Relaxed structures: Sn2Si6C5Ge3

One point defect at a time was put into Sn2Si6C5Ge3: Si vacancy (site 6 of 6); Ge-on-Sn antisite (next to 2 C). The perfect cell has 32 atoms. Its lattice was held, and the atoms relaxed.

A neutral Si vacancy (site 6 of 6) in Sn2Si6C5Ge3 (Pm), 32-atom cell, relaxed in r2SCAN (doubtful: the result may have an error that comes from the set-up or the analysis):
31
Lattice="0 -6.8096 0 -6.1806 -3.4048 0.0022 2.0644 3.4048 -11.6127" pbc="T T T"
C -1.195 -1.702 -11.608
C -1.239 -5.107 -11.527
Si -1.136 -1.702 -9.595
Si -1.143 -5.107 -9.522
Sn -4.187 -6.813 -9.233
Sn -4.187 -3.402 -9.233
C -0.274 -3.377 -8.903
C -0.274 -0.028 -8.903
C -2.921 -5.107 -8.716
C -2.903 -1.702 -8.703
Si 0.015 -3.046 -6.988
Si 0.015 -0.359 -6.988
Si -3.338 -5.107 -6.882
Si -3.024 -1.702 -6.852
Ge 1.024 1.702 -5.953
Ge -2.021 -6.734 -5.838
Ge -2.021 -3.48 -5.838
Ge -4.98 -5.107 -3.702
Si -2.029 -6.837 -3.52
Si -2.029 -3.378 -3.52
Si -4.939 -8.512 -3.405
C -1.041 -5.107 -3.06
C -1.117 -1.702 -3.11
C -3.898 -6.887 -2.752
C -3.898 -3.328 -2.752
Sn -1.415 -1.702 -1.003
Sn -1.299 -5.107 -0.93
Si -3.884 -6.816 -0.828
Si -3.884 -3.398 -0.828
Ge -5.987 -6.733 -0.061
Ge -5.987 -3.481 -0.061

A neutral Si vacancy (site 6 of 6) in Sn2Si6C5Ge3 (Pm), 32-atom cell, relaxed in PBEsol (doubtful: the result may have an error that comes from the set-up or the analysis):
31
Lattice="0 -6.6884 0 -6.1598 -3.3442 0.0161 2.0834 3.3442 -11.6858" pbc="T T T"
C -1.082 -1.672 -11.666
C -1.304 -5.016 -11.566
Si -1.092 -1.672 -9.653
Si -1.156 -5.016 -9.556
Sn -4.175 -6.715 -9.291
Sn -4.175 -3.318 -9.291
C -0.258 -3.327 -8.955
C -0.258 -0.017 -8.955
C -2.937 -5.016 -8.763
C -2.841 -1.672 -8.729
Si -3.589 -5.016 -6.961
Si 0.054 -2.957 -7.044
Si 0.054 -0.387 -7.044
Si -2.911 -1.672 -6.885
Ge -1.993 -6.46 -5.868
Ge -1.993 -3.572 -5.868
Ge -5.088 -1.672 -5.938
Ge -4.951 -5.016 -3.712
Si -1.995 -6.68 -3.532
Si -1.995 -3.353 -3.532
Si -4.92 -8.36 -3.381
C -1.075 -1.672 -3.196
C -0.971 -5.016 -3.027
C -3.871 -6.748 -2.754
C -3.871 -3.284 -2.754
Sn -1.565 -1.672 -1.108
Sn -1.174 -5.016 -0.875
Si -3.847 -6.661 -0.82
Si -3.847 -3.372 -0.82
Ge -5.95 -6.424 -0.046
Ge -5.95 -3.609 -0.046

A neutral Ge-on-Sn antisite (next to 2 C) in Sn2Si6C5Ge3 (Pm), 32-atom cell, relaxed in r2SCAN:
32
Lattice="0 -6.8096 0 -6.1806 -3.4048 0.0022 2.0644 3.4048 -11.6127" pbc="T T T"
C -1.113 -1.702 -11.585
C -1.213 -5.107 -11.517
Si -1.123 -5.107 -9.502
Si -1.094 -1.702 -9.519
Sn -4.14 -6.805 -9.208
Sn -4.14 -3.409 -9.208
C -0.237 -3.405 -8.835
C -0.237 0.001 -8.835
C -2.871 -5.107 -8.653
C -2.862 -1.702 -8.688
Si -0.091 -3.408 -6.903
Si -0.091 0.003 -6.903
Si -3.032 -5.107 -6.804
Si -3.013 -1.702 -6.817
Ge -5.112 -5.107 -5.845
Ge -5.1 -1.702 -5.847
Ge -2.022 -6.801 -5.714
Ge -2.022 -3.413 -5.714
Si -2.024 -6.811 -3.404
Si -2.024 -3.403 -3.404
Si -5.074 -8.512 -3.32
Si -5.096 -5.107 -3.348
C -1.042 -1.702 -2.991
C -1.1 -5.107 -2.863
C -4.007 -6.822 -2.715
C -4.007 -3.393 -2.715
Ge -1.34 -5.107 -0.869
Sn -1.314 -1.702 -0.83
Si -3.903 -6.816 -0.743
Si -3.903 -3.399 -0.743
Ge -6.058 -10.109 -0.051
Ge -6.058 -6.915 -0.051

A neutral Ge-on-Sn antisite (next to 2 C) in Sn2Si6C5Ge3 (Pm), 32-atom cell, relaxed in PBEsol (doubtful: the result may have an error that comes from the set-up or the analysis):
32
Lattice="0 -6.6884 0 -6.1598 -3.3442 0.0161 2.0834 3.3442 -11.6858" pbc="T T T"
C -1.106 -5.016 -11.586
C -1.181 -1.672 -11.628
Si -1.097 -5.016 -9.574
Si -1.099 -1.672 -9.602
Sn -4.132 -6.67 -9.238
Sn -4.132 -3.362 -9.238
C -0.236 -3.339 -8.913
C -0.236 -0.005 -8.913
C -2.845 -1.672 -8.771
C -2.822 -5.016 -8.682
Si -0.093 -3.326 -6.988
Si -0.093 -0.018 -6.988
Si -3.029 -1.672 -6.905
Si -2.964 -5.016 -6.836
Ge -5.086 -1.672 -5.853
Ge -5.037 -5.016 -5.844
Ge -1.979 -3.307 -5.708
Ge -1.979 -0.037 -5.708
Si -2.01 -6.706 -3.382
Si -2.01 -3.327 -3.382
Si -5.089 -8.36 -3.302
Si -5.079 -5.016 -3.326
C -0.997 -1.672 -2.955
C -1.063 -5.016 -2.932
C -4.002 -6.699 -2.723
C -4.002 -3.334 -2.723
Ge -1.501 -5.016 -0.962
Si -3.849 -6.72 -0.757
Si -3.849 -3.312 -0.757
Sn -1.202 -1.672 -0.78
Ge -5.993 -9.763 -0.013
Ge -5.993 -6.958 -0.013
